Computed properties of Pt7Rh (P4/mmm)

Pt7Rh was modelled from Ru7Rh (Amm2; itself made from Ru by substitution) by replacing Ru by Pt.

Method
The geometry is from PBEsol (VASP, 450 eV cutoff) under symmetry constraints. Single-point runs followed with SCAN (VASP). Values from the machine-learned potential MACE-MPA-0 follow a separate relaxation.

Computing times, on virtual CPUs of a shared Intel Xeon server
Method | k-points | One run
PBEsol (VASP) | 13×6×6 | 3.4 min on 1 CPU
SCAN (VASP) | 13×6×6 | 8.5 min on 2 CPUs
MACE-MPA-0 | n/a | under 1 s on 1 CPU
One run is the wall time to compute the 8-atom cell from scratch, at fixed geometry with those k-points, plus any analysis of its bands, orbitals and charges, which differs between methods.

A machine-learned potential finds that this structure, once disturbed, distorts and gains at least 27 meV per atom. The density of states is a broadened average over interpolated bands, and can be 20% or more from the value at the Fermi level itself.

Structure
{"space_group": "P4/mmm (No. 123)", "abc_angstrom": [6.677, 6.677, 2.694], "angles": [90, 90, 90], "sites": [["Pt", "2e", 0, 0.5, 0.5], ["Pt", "4j", 0.2535, 0.2535, 0], ["Pt", "1b", 0, 0, 0.5], ["Rh", "1d", 0.5, 0.5, 0.5]]}

Properties
Property | PBEsol | MACE-MPA-0 | SCAN
Formation energy (eV/atom) | 0.030 | 0.034 | n/a
Volume per atom (Å³) | 15.01 | 15.79 | n/a
Density of states at E_F (states/eV per atom) | 1.07 | n/a | 0.94

It has no band gap in PBEsol, and the states at the Fermi level are mainly Pt d. The tight-binding model GFN1-xTB disagrees on the volume per atom, giving 17.03 Å³.

Stability
At 0 K, MACE-MPA-0 finds almost no stiffness against one strain. In PBEsol it is unstable against its elements.